Relaxed structures: Co3Ni3Sn4TeS3

A uniaxial stress strained Co3Ni3Sn4TeS3 along [010]. Positive strain is tensile. Indices refer to the conventional cell of the ordered crystal (Cm). The atoms and the rest of the lattice relaxed, so that the only stress is the imposed one.

Co3Ni3Sn4TeS3 (Cm), -0.8% uniaxial strain along [010], relaxed in PBEsol:
{"group": "Cm", "cell": {"a": 9.52, "b": 5.321, "c": 9.333, "beta": 109.34}, "sites": [["Co", "2a", 0.257, 0, 0.2484], ["Co", "4b", 0.2631, 0.2552, 0.509], ["Ni", "2a", 0.2514, 0.5, 0.75], ["Ni", "4b", 0.2487, 0.2505, 0.9964], ["S", "2a", 0.0773, 0.5, 0.8566], ["S", "2a", 0.4193, 0, 0.1358], ["S", "2a", 0.4283, 0.5, 0.6494], ["Sn", "2a", 0.0008, 0.5, 0.507], ["Sn", "2a", 0.0033, 0, 0.9952], ["Sn", "2a", 0.2266, 0.5, 0.2456], ["Sn", "2a", 0.2543, 0, 0.7477], ["Te", "2a", 0.0581, 0, 0.3536]]}

Co3Ni3Sn4TeS3 (Cm), -1.6% uniaxial strain along [010], relaxed in PBEsol:
{"group": "Cm", "cell": {"a": 9.54, "b": 5.278, "c": 9.356, "beta": 109.27}, "sites": [["Co", "2a", 0.2571, 0, 0.2483], ["Co", "4b", 0.2632, 0.2548, 0.509], ["Ni", "2a", 0.251, 0.5, 0.7498], ["Ni", "4b", 0.2487, 0.2504, 0.9964], ["S", "2a", 0.077, 0.5, 0.8563], ["S", "2a", 0.4196, 0, 0.1363], ["S", "2a", 0.4282, 0.5, 0.6499], ["Sn", "2a", 0.0009, 0.5, 0.5075], ["Sn", "2a", 0.003, 0, 0.9949], ["Sn", "2a", 0.2272, 0.5, 0.246], ["Sn", "2a", 0.254, 0, 0.7475], ["Te", "2a", 0.0581, 0, 0.353]]}

Co3Ni3Sn4TeS3 (Cm), -2.4% uniaxial strain along [010], relaxed in PBEsol:
{"group": "Cm", "cell": {"a": 9.558, "b": 5.235, "c": 9.379, "beta": 109.2}, "sites": [["Co", "2a", 0.2571, 0, 0.2482], ["Co", "4b", 0.2634, 0.2544, 0.509], ["Ni", "2a", 0.2506, 0.5, 0.7495], ["Ni", "4b", 0.2487, 0.2502, 0.9963], ["S", "2a", 0.0767, 0.5, 0.8559], ["S", "2a", 0.4199, 0, 0.1368], ["S", "2a", 0.4282, 0.5, 0.6503], ["Sn", "2a", 0.001, 0.5, 0.508], ["Sn", "2a", 0.0028, 0, 0.9947], ["Sn", "2a", 0.2276, 0.5, 0.2462], ["Sn", "2a", 0.2537, 0, 0.7472], ["Te", "2a", 0.0581, 0, 0.3524]]}

Co3Ni3Sn4TeS3 (Cm), -2.4% uniaxial strain along [010], other dimensions held, relaxed in PBEsol:
{"group": "Cm", "cell": {"a": 9.508, "b": 5.235, "c": 9.308, "beta": 109.39}, "sites": [["Co", "2a", 0.2572, 0, 0.2483], ["Co", "4b", 0.2635, 0.2547, 0.5089], ["Ni", "2a", 0.251, 0.5, 0.75], ["Ni", "4b", 0.2486, 0.2506, 0.9964], ["S", "2a", 0.0752, 0.5, 0.8553], ["S", "2a", 0.4209, 0, 0.1371], ["S", "2a", 0.4298, 0.5, 0.6508], ["Sn", "2a", 0.0014, 0.5, 0.5079], ["Sn", "2a", 0.0029, 0, 0.9946], ["Sn", "2a", 0.2266, 0.5, 0.2457], ["Sn", "2a", 0.2537, 0, 0.7475], ["Te", "2a", 0.0571, 0, 0.3522]]}
